Orthorhombic Hf2ZrSnO8 from first principles

Hf2ZrSnO8 was derived from HfSnO4 (Cmmm; itself made from SnO2 by substitution) by replacing 50% of the Sn by Zr in an ordered pattern.

Quantum ESPRESSO relaxed the cell in PBEsol, with PseudoDojo 0.4.1 norm-conserving PBEsol pseudopotentials, cutoffs of 80 Ry for the orbitals and 320 Ry for the density, and Gaussian smearing of 0.02 eV. That geometry also served for the hybrid PBE0@PBE (GPAW). A copy was also relaxed with the machine-learned potential MACE-MPA-0.

Computing times, on virtual CPUs of a shared server
Method | k-points | One run
PBEsol (Quantum ESPRESSO) | 5×5×5 | 2.8 min on 6 CPUs
LAK (VASP) | 5×5×5 | not given
PBE0@PBE (GPAW) | 3×3×3 | not given
MACE-MPA-0 | n/a | under 1 s on 1 CPU
One run is the wall time to compute the 12-atom cell from scratch, at fixed geometry with those k-points, plus any analysis of its bands, orbitals and charges, which differs between methods.

The crystal is orthorhombic, Immm (No. 71), with a = 6.430 Å, b = 6.793 Å, c = 6.824 Å. Its sites are O 4h (1/2, 0.193, 0), 4g (0, 0.194, 0), 8m (0.252, 0, 0.304); Zr 2c (0, 0, 1/2); Sn 2d (0, 1/2, 0); Hf 4e (0.252, 0, 0). Hf has 6 O at 2.07 to 2.09 Å; Zr has 6 O at 2.08 to 2.10 Å; Sn has 6 O at 2.08 Å.

At 0 K, MACE-MPA-0 finds no imaginary vibration at the zone centre. Its PBEsol energy of mixing from HfSnO4 and HfZrO4 in the Cmmm structure is +16 meV/atom.

Property | Method and value
Band gap (eV) | PBEsol gives 2.61, PBE0@PBE gives 5.30
Formation energy (eV/atom) | PBEsol gives −3.060, MACE-MPA-0 gives −3.156
Volume per atom (Å³) | PBEsol gives 12.42, MACE-MPA-0 gives 12.89
Bulk modulus (GPa) | MACE-MPA-0 gives 196
Harmonic-mean electron mass (m_e) | PBEsol gives 0.566
Harmonic-mean hole mass (m_e) | PBEsol gives 1.89

In PBEsol the gap is direct in this ordered cell; the valence edge is mainly O p; the conduction edge is mainly Zr d and Sn s.